Relaxed structures from a DFT study of Hf on In's site in InP (F-43m)

They can include metastable forms and reference structures, such as a clean host or a free molecule. Learned potentials proposed many of the starting structures, and made any amorphous part.

A periodic cell (HfIn26P27, charge +1), relaxed in DD-RSH-CAM:
54
Lattice="-8.8286 0 8.8286 0 8.8286 8.8286 -8.8286 8.8286 0" pbc="T T T"
In -2.95 2.956 0.031
In -5.856 5.867 0.019
In -5.885 2.957 2.945
In -2.949 5.894 2.949
In -2.963 0.037 2.964
In -0.028 2.961 2.951
In -8.811 5.865 2.973
In -5.872 8.825 2.956
P -4.412 4.415 4.415
P -7.357 7.362 4.42
P -10.296 10.301 4.426
In -5.864 0.038 5.862
In -8.804 2.954 5.882
In -2.942 2.956 5.885
In -11.765 5.899 5.892
In -5.881 5.891 5.879
In -0.021 5.871 5.857
In -8.828 8.832 5.895
In -2.955 8.824 5.877
In -5.896 11.773 5.895
P -7.359 4.427 7.357
P -10.297 7.36 7.36
P -4.422 7.362 7.358
P -13.231 10.3 7.358
P -7.359 10.298 7.361
P -10.293 13.24 7.361
In -5.877 2.96 8.796
In -8.829 5.899 8.829
In -2.971 5.868 8.805
In -11.763 8.833 8.827
In -5.894 8.833 8.829
In -8.828 11.768 8.828
Hf -8.819 17.592 8.838
P -10.3 4.428 10.301
P -13.235 7.363 10.3
P -7.359 7.36 10.297
P -16.224 10.28 10.257
P -10.296 10.298 10.296
P -4.425 10.3 10.301
P -13.252 13.234 10.307
P -7.359 13.24 10.297
P -10.31 16.187 10.305
In -5.893 5.899 11.763
In -8.829 8.833 11.761
In -11.763 11.772 11.759
P -10.3 7.365 13.238
P -13.24 10.32 13.245
P -7.359 10.3 13.233
P -16.177 13.235 13.235
P -13.242 16.181 13.243
P -10.31 13.23 13.255
P -10.252 10.267 16.241
P -13.23 13.231 16.178
P -16.176 16.189 16.178

A periodic cell (HfIn26P27, net moment 1 μB), relaxed in DD-RSH-CAM:
54
Lattice="-8.8286 0 8.8286 0 8.8286 8.8286 -8.8286 8.8286 0" pbc="T T T"
In -2.944 2.942 0.013
Hf -8.822 8.824 0.004
In -5.883 2.947 2.95
In -8.824 5.886 2.936
In -0.017 2.957 2.955
P -4.413 4.419 4.416
P -7.359 7.358 4.415
P -10.304 10.298 4.413
In -2.945 2.947 5.881
In -8.814 2.955 5.875
In -11.768 5.897 5.882
In -5.888 5.893 5.886
In -0.009 5.887 5.889
In -8.83 8.838 5.883
In -2.955 8.827 5.878
In -5.889 11.78 5.892
P -13.242 10.3 7.349
P -7.357 4.419 7.359
P -10.297 7.361 7.357
P -4.419 7.355 7.361
P -7.355 10.298 7.359
P -10.3 13.237 7.357
In -5.884 2.943 8.819
In -8.828 5.896 8.828
In -11.773 8.837 8.822
In -5.884 8.836 8.834
In -8.828 11.776 8.827
In -11.781 14.7 8.829
In -5.875 14.697 8.826
P -10.298 4.421 10.3
P -13.238 7.356 10.295
P -7.358 7.361 10.303
P -16.202 10.285 10.299
P -10.299 10.299 10.298
P -4.415 10.299 10.311
P -13.257 13.236 10.305
P -7.355 13.236 10.301
P -10.285 16.194 10.261
In -11.772 5.893 11.771
In -5.888 5.897 11.774
In -14.697 8.828 11.784
In -8.827 8.839 11.774
In -11.767 11.779 11.763
In -11.766 17.641 11.766
P -10.298 7.358 13.242
P -13.239 10.318 13.246
P -7.351 10.297 13.247
P -16.184 13.246 13.246
P -10.301 13.246 13.241
P -13.242 16.193 13.244
In -14.72 17.64 14.721
P -10.279 10.282 16.197
P -13.223 13.234 16.18
P -16.204 16.188 16.223

A periodic cell (HfIn26P27, charge -1, net moment 2 μB), relaxed in DD-RSH-CAM:
54
Lattice="-8.8286 0 8.8286 0 8.8286 8.8286 -8.8286 8.8286 0" pbc="T T T"
P -4.413 4.41 4.415
P -7.36 7.348 4.403
P -10.303 10.3 4.398
In -2.953 2.924 5.878
In -8.835 2.963 5.882
In -5.88 5.901 5.883
In -8.832 8.834 5.866
In -8.816 14.702 5.911
P -7.351 4.431 7.353
P -4.399 7.349 7.362
P -10.302 7.366 7.355
P -13.261 10.299 7.355
P -7.35 10.284 7.354
P -10.304 13.211 7.354
Hf -8.829 0.026 8.823
In -11.774 2.961 8.822
In -5.883 2.96 8.84
In -8.829 5.899 8.828
In -11.791 8.834 8.825
In -5.865 8.833 8.833
In -8.827 11.759 8.829
In -11.743 14.707 8.844
In -5.908 14.702 8.819
P -10.23 16.196 10.241
P -10.303 4.431 10.306
P -13.255 7.35 10.298
P -7.354 7.366 10.303
P -16.203 10.311 10.283
P -10.303 10.284 10.306
P -4.392 10.296 10.306
P -7.35 13.209 10.308
P -13.24 13.253 10.306
In -11.728 17.61 11.736
In -8.819 2.961 11.775
In -11.775 5.901 11.776
In -14.726 8.843 11.762
In -8.825 8.833 11.792
In -5.874 11.747 11.782
In -11.773 11.777 11.768
In -14.702 14.733 11.781
In -8.841 14.7 11.752
P -13.247 10.305 13.239
P -10.313 13.248 13.242
P -16.176 13.252 13.245
P -13.241 16.217 13.242
P -10.295 7.349 13.259
P -7.351 10.297 13.264
In -11.771 8.844 14.716
In -14.717 11.777 14.715
In -11.784 14.732 14.704
In -14.749 17.611 14.753
P -10.292 10.314 16.192
P -13.245 13.25 16.179
P -16.243 16.191 16.247

A periodic cell (HfIn26P27, charge -3), relaxed in DD-RSH-CAM:
54
Lattice="-8.8286 0 8.8286 0 8.8286 8.8286 -8.8286 8.8286 0" pbc="T T T"
In -3.029 3.018 0.094
P -7.385 7.372 4.342
P -4.435 4.418 4.395
P -10.328 10.281 4.375
In -8.724 3.043 5.775
In -5.903 5.94 5.847
In -2.965 2.927 5.861
In -8.835 8.826 5.854
In -2.4 8.368 6.437
P -7.319 4.452 7.345
P -10.325 7.352 7.335
P -13.281 10.284 7.329
P -7.359 10.291 7.342
P -10.325 13.243 7.334
P -4.476 7.266 7.44
In -8.849 5.883 8.81
In -11.805 8.828 8.825
In -5.909 8.814 8.832
In -14.761 11.731 8.839
In -8.85 11.78 8.81
In -11.792 14.646 8.919
P -10.22 16.289 10.048
P -16.277 10.201 10.215
P -10.314 4.45 10.337
P -7.356 7.319 10.308
P -13.317 7.373 10.273
P -10.318 10.293 10.302
P -4.427 10.271 10.319
P -7.371 13.238 10.288
P -13.254 13.114 10.382
In -8.91 14.796 11.626
In -8.822 2.905 11.727
In -11.708 17.54 11.683
In -11.812 5.939 11.752
In -8.83 8.817 11.755
In -14.658 8.955 11.832
In -5.899 11.742 11.754
In -14.705 14.661 11.789
In -11.805 11.647 11.926
P -10.226 7.27 13.186
P -7.334 10.273 13.229
P -16.111 13.117 13.242
P -10.297 13.302 13.166
P -13.258 16.206 13.229
P -13.008 10.035 13.484
In -14.564 11.649 14.686
In -17.575 14.655 14.7
In -11.8 14.679 14.691
In -14.801 17.542 14.777
P -10.493 10.762 15.962
P -13.308 13.29 16.201
P -16.432 16.288 16.273
Hf -9.16 9.197 17.324
In -14.854 14.789 17.578

A periodic cell (HfIn26P27, charge -2, net moment 3 μB), relaxed in DD-RSH-CAM:
54
Lattice="-8.8286 0 8.8286 0 8.8286 8.8286 -8.8286 8.8286 0" pbc="T T T"
In -5.903 8.828 2.929
P -4.423 4.399 4.406
P -7.37 7.335 4.394
P -10.312 10.29 4.386
In -2.962 2.911 5.873
In -5.893 5.891 5.879
In -8.838 8.826 5.855
In -2.944 8.809 5.881
In -8.802 14.7 5.921
P -7.361 4.41 7.348
P -10.318 7.356 7.342
P -13.279 10.288 7.347
P -7.357 10.279 7.344
P -10.317 13.207 7.342
P -4.401 7.326 7.364
Hf -8.864 0.091 8.794
In -8.842 5.886 8.816
In -11.806 8.825 8.82
In -5.872 8.823 8.82
In -8.838 11.755 8.821
In -5.933 14.707 8.798
In -14.722 11.77 8.854
In -11.731 14.704 8.859
P -10.195 16.218 10.2
P -10.31 4.409 10.298
P -13.269 7.336 10.287
P -7.362 7.352 10.296
P -16.208 10.278 10.282
P -10.317 10.28 10.3
P -4.395 10.283 10.296
P -13.248 13.242 10.303
P -7.357 13.204 10.299
In -8.855 14.702 11.732
In -11.717 17.584 11.712
In -11.781 5.892 11.763
In -8.839 8.824 11.784
In -5.886 11.734 11.768
In -17.636 11.769 11.769
In -11.79 11.761 11.779
In -14.704 14.717 11.781
P -13.246 10.275 13.24
P -16.179 13.241 13.238
P -10.327 13.248 13.228
P -13.253 16.224 13.234
P -10.295 7.326 13.252
P -7.362 10.285 13.257
In -14.708 11.761 14.697
In -8.856 11.788 14.687
In -11.801 14.716 14.688
In -14.779 17.585 14.764
P -10.334 10.323 16.148
P -13.261 13.248 16.165
P -16.294 16.219 16.284
In -11.797 11.787 17.627
